Relaxed structures: PdCuTe4

One point defect at a time was put into PdCuTe4: Pd vacancy; H interstitial. The perfect cell has 24 atoms. Its lattice was held, and the atoms relaxed.

A neutral Pd vacancy in PdCuTe4 (P2/m), 24-atom cell, relaxed in r2SCAN (doubtful: the cells may differ in a second way, such as a distortion that only some of them made, so their differences needn't come from the stated change):
{"group": "C2/m", "cell": {"a": 10.604, "b": 15.996, "c": 8.857, "beta": 126.2}, "sites": [["Cu", "8j", 0.2439, 0.1254, 0.9957], ["Pd", "2c", 0, 0, 0.5], ["Pd", "4h", 0, 0.2507, 0.5], ["Te", "4i", 0.0177, 0.5, 0.8568], ["Te", "4i", 0.0315, 0, 0.8209], ["Te", "8j", 0.0079, 0.2506, 0.805], ["Te", "8j", 0.2182, 0.1276, 0.6857], ["Te", "8j", 0.2346, 0.3661, 0.6999]]}

A neutral Pd vacancy in PdCuTe4 (P2/m), 24-atom cell, relaxed in PBEsol (doubtful: this method may have relaxed the cell to another structure than the given one):
{"group": "C2/m", "cell": {"a": 10.124, "b": 15.987, "c": 8.558, "beta": 126.11}, "sites": [["Cu", "8j", 0.2486, 0.1253, 0.0012], ["Pd", "2c", 0, 0, 0.5], ["Pd", "4h", 0, 0.2507, 0.5], ["Te", "4i", 0.1746, 0, 0.1426], ["Te", "4i", 0.2025, 0.5, 0.1645], ["Te", "8j", 0.0514, 0.376, 0.3322], ["Te", "8j", 0.0566, 0.1262, 0.336], ["Te", "8j", 0.1995, 0.253, 0.1679]]}

A neutral H interstitial in PdCuTe4 (P2/m), 24-atom cell, relaxed in r2SCAN:
25
Lattice="-5.2027 0 -7.2723 5.3984 0 -7.0211 -5.3006 -7.9982 -0.1256" pbc="T T T"
Cu -5.088 -7.964 -14.387
Te -3.863 -5.968 -13.197
Te -1.204 -3.989 -11.898
Te -6.655 -7.976 -11.833
Pd -5.125 -5.984 -10.787
Pd 0.195 -1.985 -10.707
Te -3.51 -3.989 -9.906
Te -3.598 -7.991 -9.767
Te -6.423 -6.027 -8.408
Te -1.111 -5.952 -8.319
Te -1.111 -2.026 -8.319
H -3.996 -3.989 -8.179
Cu -5.26 -3.989 -7.117
Cu 0.114 -3.989 -7.11
Cu 0.114 -0.014 -7.115
Te -3.9 -6.054 -6.053
Te -3.9 -1.924 -6.053
Te 1.34 -2.01 -5.925
Te -1.452 -0.002 -4.56
Te -1.481 -3.989 -4.542
Pd -5.203 -5.993 -3.685
Pd 0.078 -1.994 -3.515
Te -3.686 -3.989 -2.655
Te -3.696 -7.985 -2.62
Te -1.22 -1.951 -1.136

A neutral H interstitial in PdCuTe4 (P2/m), 24-atom cell, relaxed in PBEsol (doubtful: this method may have relaxed the cell to another structure than the given one):
25
Lattice="-4.9224 0 -7.001 5.2 0 -6.8253 -5.0612 -7.9935 -0.0878" pbc="T T T"
Cu -4.766 -7.982 -13.886
Te -3.454 -5.99 -12.726
Te -6.212 -7.985 -11.596
Te -1.095 -3.987 -11.521
Pd -4.831 -5.981 -10.439
Pd 0.244 -1.982 -10.328
Te -3.318 -3.987 -9.524
Te -3.454 -7.97 -9.251
Te -6.204 -5.985 -8.153
Te -1.147 -5.985 -8.057
Te -1.147 -1.988 -8.057
H -3.627 -3.987 -7.729
Cu -4.905 -7.984 -6.973
Cu -5.004 -3.987 -6.889
Cu 0.155 -3.987 -6.885
Te -3.576 -6.003 -5.784
Te -3.576 -1.97 -5.784
Te 1.468 -1.983 -5.725
Te -6.351 -7.982 -4.683
Te -1.33 -3.987 -4.616
Pd -4.956 -5.991 -3.503
Pd 0.091 -1.992 -3.438
Te -3.571 -3.987 -2.338
Te 1.469 -0.004 -2.25
Te -1.281 -1.989 -1.152
